Relaxed structures: NbPt3Al2

Films of NbPt3Al2 with (101) faces were cut to different thicknesses. Each has the bulk's composition, and bare surfaces. Indices refer to the conventional cell of the ordered crystal (P4/mmm). On the tetragonal axes of the simpler crystal in which Al and Nb aren't told apart, (101) is of the type {301}. The in-plane lattice was held at the bulk's, and all atoms relaxed.

NbPt3Al2 (P4/mmm), relaxed in r2SCAN+SOC:
{"group": "P4/mmm", "cell": {"a": 2.826, "c": 11.189}, "sites": [["Al", "2g", 0, 0, 0.3393], ["Nb", "1a", 0, 0, 0], ["Pt", "1d", 0.5, 0.5, 0.5], ["Pt", "2h", 0.5, 0.5, 0.1857]]}

The (101) surface of NbPt3Al2 (P4/mmm), 5.5 Å film, relaxed in r2SCAN:
12
Lattice="11.5409 0 0 0 2.8289 0 0 0 17.5834" pbc="T T F"
Pt 1.94 1.414 6.558
Al 7.533 0 6.658
Pt 9.521 1.414 7.216
Pt 5.713 1.414 7.642
Al 3.564 0 7.774
Nb 0.191 0 7.996
Nb 9.269 0 9.588
Al 5.896 0 9.81
Pt 3.747 1.414 9.941
Pt 11.48 1.414 10.368
Al 1.927 0 10.926
Pt 7.52 1.414 11.025

The (101) surface of NbPt3Al2 (P4/mmm), 5.5 Å film, relaxed in PBEsol:
12
Lattice="11.4967 0 0 0 2.8187 0 0 0 17.5834" pbc="T T F"
Pt 1.898 1.409 6.55
Al 7.536 0 6.687
Pt 9.552 1.409 7.197
Al 3.553 0 7.733
Pt 5.712 1.409 7.678
Nb 0.224 0 8.046
Nb 9.2 0 9.537
Al 5.871 0 9.85
Pt 3.712 1.409 9.905
Pt 11.369 1.409 10.386
Al 1.888 0 10.897
Pt 7.526 1.409 11.033

The (101) surface of NbPt3Al2 (P4/mmm), 8.2 Å film, relaxed in r2SCAN:
18
Lattice="11.5409 0 0 0 2.8289 0 0 0 20.3159" pbc="T T F"
Al 7.482 0 6.533
Pt 2.011 1.414 6.565
Pt 5.396 1.414 7.088
Nb 11.529 0 7.69
Pt 9.175 1.414 7.825
Al 3.321 0 8.127
Al 6.239 0 9.021
Pt 1.052 1.414 9.82
Nb 10.154 0 10.158
Pt 4.383 1.414 10.158
Pt 7.714 1.414 10.496
Al 2.527 0 11.295
Al 5.445 0 12.189
Pt 11.133 1.414 12.491
Nb 8.778 0 12.626
Pt 3.37 1.414 13.228
Al 1.284 0 13.783
Pt 6.756 1.414 13.751

The (101) surface of NbPt3Al2 (P4/mmm), 8.2 Å film, relaxed in PBEsol:
18
Lattice="11.4967 0 0 0 2.8187 0 0 0 20.3159" pbc="T T F"
Al 7.339 0 6.54
Pt 1.902 1.409 6.572
Pt 5.26 1.409 7.187
Nb 11.37 0 7.663
Pt 9.016 1.409 7.905
Al 3.164 0 8.19
Al 6.258 0 9.051
Pt 1.045 1.409 9.729
Nb 10.115 0 10.158
Pt 4.366 1.409 10.158
Pt 7.687 1.409 10.587
Al 2.475 0 11.265
Al 5.569 0 12.126
Pt 11.213 1.409 12.411
Nb 8.86 0 12.653
Pt 3.472 1.409 13.129
Pt 6.831 1.409 13.744
Al 1.394 0 13.776

The (101) surface of NbPt3Al2 (P4/mmm), 13.7 Å film, relaxed in r2SCAN:
30
Lattice="11.5409 0 0 0 2.8289 0 0 0 25.7811" pbc="T T F"
Pt 1.717 1.414 6.32
Al 7.251 0 6.528
Pt 5.309 1.414 7.436
Nb 11.227 0 7.502
Al 3.053 0 7.939
Pt 8.839 1.414 8.026
Al 6.551 0 9.177
Pt 1.156 1.414 9.406
Nb 10.288 0 10.118
Pt 4.221 1.414 10.077
Pt 7.863 1.414 10.89
Al 2.313 0 11.165
Al 5.754 0 11.818
Pt 0.28 1.414 12.159
Nb 9.46 0 12.891
Pt 3.69 1.414 12.891
Pt 7.099 1.414 13.622
Al 1.625 0 13.964
Al 5.066 0 14.616
Pt 11.057 1.414 14.891
Nb 8.632 0 15.663
Pt 3.158 1.414 15.704
Pt 6.223 1.414 16.375
Al 0.828 0 16.604
Al 4.326 0 17.842
Pt 10.081 1.414 17.755
Nb 7.693 0 18.279
Pt 2.071 1.414 18.345
Al 0.128 0 19.254
Pt 5.662 1.414 19.461

The (101) surface of NbPt3Al2 (P4/mmm), 13.7 Å film, relaxed in PBEsol:
30
Lattice="11.4967 0 0 0 2.8187 0 0 0 25.7811" pbc="T T F"
Pt 1.693 1.409 6.386
Al 7.237 0 6.517
Nb 11.159 0 7.528
Pt 5.297 1.409 7.456
Al 3.063 0 7.969
Pt 8.794 1.409 8.086
Al 6.548 0 9.186
Pt 1.115 1.409 9.416
Nb 10.238 0 10.135
Pt 4.213 1.409 10.087
Pt 7.847 1.409 10.921
Al 2.303 0 11.159
Al 5.737 0 11.829
Pt 0.261 1.409 12.147
Nb 9.424 0 12.891
Pt 3.675 1.409 12.891
Pt 7.09 1.409 13.634
Al 1.614 0 13.952
Al 5.048 0 14.622
Pt 11.001 1.409 14.86
Nb 8.609 0 15.646
Pt 3.138 1.409 15.694
Pt 6.236 1.409 16.365
Al 0.803 0 16.595
Pt 10.053 1.409 17.696
Al 4.288 0 17.812
Nb 7.689 0 18.253
Pt 2.054 1.409 18.326
Al 0.114 0 19.264
Pt 5.658 1.409 19.395

The (101) surface of NbPt3Al2 (P4/mmm), 13.7 Å film, relaxed in r2SCAN+SOC:
30
Lattice="11.54 0 0 0 2.8259 0 0 0 25.7811" pbc="T T F"
Pt 1.711 1.413 6.329
Al 7.255 0 6.558
Pt 5.305 1.413 7.438
Nb 11.223 0 7.507
Al 3.056 0 7.941
Pt 8.844 1.413 8.043
Al 6.528 0 9.193
Pt 1.159 1.413 9.405
Nb 10.292 0 10.128
Pt 4.208 1.413 10.074
Pt 7.872 1.413 10.887
Al 2.306 0 11.171
Al 5.75 0 11.818
Pt 0.28 1.413 12.165
Nb 9.459 0 12.891
Pt 3.689 1.413 12.891
Pt 7.099 1.413 13.616
Al 1.628 0 13.963
Al 5.073 0 14.61
Pt 11.047 1.413 14.894
Nb 8.627 0 15.653
Pt 3.171 1.413 15.707
Pt 6.22 1.413 16.376
Al 0.851 0 16.588
Pt 10.075 1.413 17.738
Al 4.322 0 17.84
Nb 7.695 0 18.274
Pt 2.074 1.413 18.343
Al 0.123 0 19.223
Pt 5.668 1.413 19.452
